Computed properties of Er2ZnSi (P4/mmm)

Er2ZnSi was modelled from Sc2ZnPb (P4/mmm; itself made from TiAl by substitution) by replacing Pb by Si, then replacing Sc by Er.

How was it computed?
Structure relaxed by PBEsol in the program VASP. Also run on that structure: all-electron PBE (FLEUR). Relaxed separately: the machine-learned potential MACE-MPA-0.

Computing times, on virtual CPUs of a shared server
Method | k-points | One run
PBEsol (VASP) | 10×10×6 | not given
PBE (FLEUR) | 10×10×6 | 20 min on 1 CPU
MACE-MPA-0 | n/a | under 1 s on 1 CPU
One run is the wall time to compute the 4-atom cell from scratch, at fixed geometry with those k-points, plus any analysis of its bands, orbitals and charges, which differs between methods.

The density of states is a broadened average over interpolated bands, and can be 20% or more from the value at the Fermi level itself. In a related crystal, the density of states at E_F still moved on a denser k-mesh. PBEsol: Without U the 4f levels lie too near the Fermi level. PBE: The open 4f shell is treated as ordinary bands, which puts it at or too near the Fermi level, so gaps aren't realistic. The Fermi velocity is from interpolated bands, which at times puts it 10 to 20% too low. The spins were started parallel, and another order may lie lower.

Where are the atoms?
The crystal is tetragonal (P4/mmm). Its primitive cell in POSCAR format:
Er2ZnSi
1.0
3.4569 0 0
0 0 -3.4569
0 6.948 0
Er Zn Si
2 1 1
Direct
0 0 0.7427
0 0 0.2573
0.5 0.5 0
0.5 0.5 0.5

What does the calculation predict?
Property | PBEsol | MACE-MPA-0 | PBE
Formation energy (eV/atom) | −0.540 | −0.455 | n/a
Spin moment per atom (μB) | 1.26 | n/a | 1.21
Volume per atom (Å³) | 20.76 | 21.36 | n/a
Bulk modulus (GPa) | n/a | 77 | n/a
Density of states at E_F (states/eV per atom) | 2.62 | n/a | 7.75
Mean Fermi velocity (10⁵ m/s) | 0.8 | n/a | 0.3

It has no band gap in PBEsol, and the states at the Fermi level are mainly Er f.

What is known of its stability?
At 0 K, MACE-MPA-0 finds no imaginary vibration in a supercell of 32 atoms.